Relaxed structures: Rh3Cu

Films of Rh3Cu with (11-20) faces were cut to different thicknesses. Each has the bulk's composition, and bare surfaces. The in-plane lattice was held at the bulk's, and all atoms relaxed.

Rh3Cu (P-6m2), relaxed in r2SCAN:
{"group": "P-6m2", "cell": {"a": 2.675, "c": 8.61}, "sites": [["Cu", "1b", 0, 0, 0.5], ["Rh", "1a", 0, 0, 0], ["Rh", "2h", "1/3", "2/3", 0.2536]]}

The (11-20) surface of Rh3Cu (P-6m2), 4.0 Å film, relaxed in r2SCAN:
12
Lattice="8.6097 0 0 0 4.6331 0 0 0 15.6614" pbc="T T F"
Rh 2.17 0.837 6.605
Rh 6.439 0.837 6.605
Cu 4.305 2.246 6.634
Rh 0 2.268 6.617
Rh 2.199 3.149 7.831
Rh 6.411 3.149 7.831
Rh 0 4.565 7.831
Cu 4.305 4.56 7.831
Cu 4.305 2.246 9.027
Rh 0 2.268 9.044
Rh 2.17 0.837 9.057
Rh 6.439 0.837 9.057

The (11-20) surface of Rh3Cu (P-6m2), 4.0 Å film, relaxed in PBEsol:
12
Lattice="8.5685 0 0 0 4.6097 0 0 0 15.6614" pbc="T T F"
Rh 2.153 0.832 6.603
Rh 6.416 0.832 6.603
Cu 4.284 2.243 6.638
Rh 0 2.25 6.615
Rh 2.182 3.131 7.831
Rh 6.387 3.131 7.831
Rh 0 4.54 7.831
Cu 4.284 4.543 7.831
Cu 4.284 2.243 9.024
Rh 0 2.25 9.046
Rh 2.153 0.832 9.058
Rh 6.416 0.832 9.058

The (11-20) surface of Rh3Cu (P-6m2), 5.3 Å film, relaxed in r2SCAN:
16
Lattice="8.6097 0 0 0 4.6331 0 0 0 16.9922" pbc="T T F"
Rh 2.097 0.841 6.581
Rh 6.513 0.841 6.581
Rh 0 2.308 6.59
Cu 4.305 2.203 6.765
Cu 4.305 4.573 7.688
Rh 2.203 3.145 7.845
Rh 6.407 3.145 7.845
Rh 0 4.564 7.833
Rh 2.203 0.829 9.147
Rh 6.407 0.829 9.147
Rh 0 2.247 9.16
Cu 4.305 2.257 9.304
Cu 4.305 4.52 10.227
Rh 2.097 3.158 10.411
Rh 6.513 3.158 10.411
Rh 0 4.624 10.402

The (11-20) surface of Rh3Cu (P-6m2), 5.3 Å film, relaxed in PBEsol:
16
Lattice="8.5685 0 0 0 4.6097 0 0 0 16.9922" pbc="T T F"
Rh 2.086 0.83 6.591
Rh 6.482 0.83 6.591
Rh 0 2.295 6.585
Cu 4.284 2.2 6.764
Cu 4.284 4.555 7.703
Rh 2.183 3.126 7.834
Rh 6.386 3.126 7.834
Rh 0 4.55 7.839
Rh 2.183 0.821 9.158
Rh 6.386 0.821 9.158
Rh 0 2.245 9.153
Cu 4.284 2.25 9.289
Cu 4.284 4.505 10.228
Rh 2.086 3.135 10.401
Rh 6.482 3.135 10.401
Rh 0 4.599 10.407

The (11-20) surface of Rh3Cu (P-6m2), 6.7 Å film, relaxed in r2SCAN:
20
Lattice="8.6097 0 0 0 4.6331 0 0 0 18.3229" pbc="T T F"
Rh 2.165 0.829 6.595
Rh 6.445 0.829 6.595
Rh 0 2.273 6.596
Cu 4.305 2.232 6.706
Rh 2.183 3.125 7.771
Rh 6.426 3.125 7.771
Rh 0 4.599 7.785
Cu 4.305 4.586 7.848
Rh 2.16 0.789 9.161
Rh 6.449 0.789 9.161
Rh 0 2.327 9.161
Cu 4.305 2.318 9.161
Rh 0 4.599 10.538
Cu 4.305 4.586 10.475
Rh 2.183 3.125 10.552
Rh 6.426 3.125 10.552
Cu 4.305 2.232 11.617
Rh 2.165 0.829 11.728
Rh 6.445 0.829 11.728
Rh 0 2.273 11.727

The (11-20) surface of Rh3Cu (P-6m2), 6.7 Å film, relaxed in PBEsol:
20
Lattice="8.5685 0 0 0 4.6097 0 0 0 18.3229" pbc="T T F"
Rh 2.148 0.819 6.607
Rh 6.421 0.819 6.607
Rh 0 2.264 6.609
Cu 4.284 2.226 6.713
Rh 2.17 3.11 7.787
Rh 6.398 3.11 7.787
Rh 0 4.572 7.801
Cu 4.284 4.568 7.847
Rh 2.155 0.787 9.161
Rh 6.414 0.787 9.161
Rh 0 2.311 9.161
Cu 4.284 2.311 9.161
Rh 2.17 3.11 10.536
Rh 6.398 3.11 10.536
Rh 0 4.572 10.522
Cu 4.284 4.568 10.476
Cu 4.284 2.226 11.61
Rh 2.148 0.819 11.716
Rh 6.421 0.819 11.716
Rh 0 2.264 11.714

The (11-20) surface of Rh3Cu (P-6m2), 8.0 Å film, relaxed in r2SCAN:
24
Lattice="8.6097 0 0 0 4.6331 0 0 0 19.6536" pbc="T T F"
Rh 2.147 0.833 6.588
Rh 6.462 0.833 6.588
Rh 0 2.268 6.626
Cu 4.305 2.2 6.766
Rh 2.195 3.136 7.819
Rh 6.414 3.136 7.819
Rh 0 4.583 7.827
Cu 4.305 4.571 7.817
Rh 2.189 0.799 9.124
Rh 6.42 0.799 9.124
Rh 0 2.313 9.149
Cu 4.305 2.324 9.252
Cu 4.305 0.007 10.402
Rh 2.189 3.116 10.53
Rh 6.42 3.116 10.53
Rh 0 4.63 10.505
Rh 2.195 0.82 11.834
Rh 6.414 0.82 11.834
Rh 0 2.266 11.827
Cu 4.305 2.254 11.837
Cu 4.305 4.517 12.887
Rh 0 4.585 13.027
Rh 2.147 3.15 13.066
Rh 6.462 3.15 13.066

The (11-20) surface of Rh3Cu (P-6m2), 8.0 Å film, relaxed in PBEsol:
24
Lattice="8.5685 0 0 0 4.6097 0 0 0 19.6536" pbc="T T F"
Rh 2.132 0.827 6.604
Rh 6.436 0.827 6.604
Rh 0 2.259 6.635
Cu 4.284 2.197 6.772
Rh 2.181 3.119 7.832
Rh 6.388 3.119 7.832
Rh 0 4.558 7.837
Cu 4.284 4.554 7.824
Rh 2.176 0.792 9.134
Rh 6.393 0.792 9.134
Rh 0 2.302 9.157
Cu 4.284 2.311 9.249
Cu 4.284 0.007 10.404
Rh 2.176 3.097 10.519
Rh 6.393 3.097 10.519
Rh 0 4.606 10.497
Rh 2.181 0.814 11.821
Rh 6.388 0.814 11.821
Cu 4.284 2.249 11.83
Rh 0 2.254 11.817
Cu 4.284 4.502 12.882
Rh 0 4.564 13.018
Rh 2.132 3.132 13.05
Rh 6.436 3.132 13.05
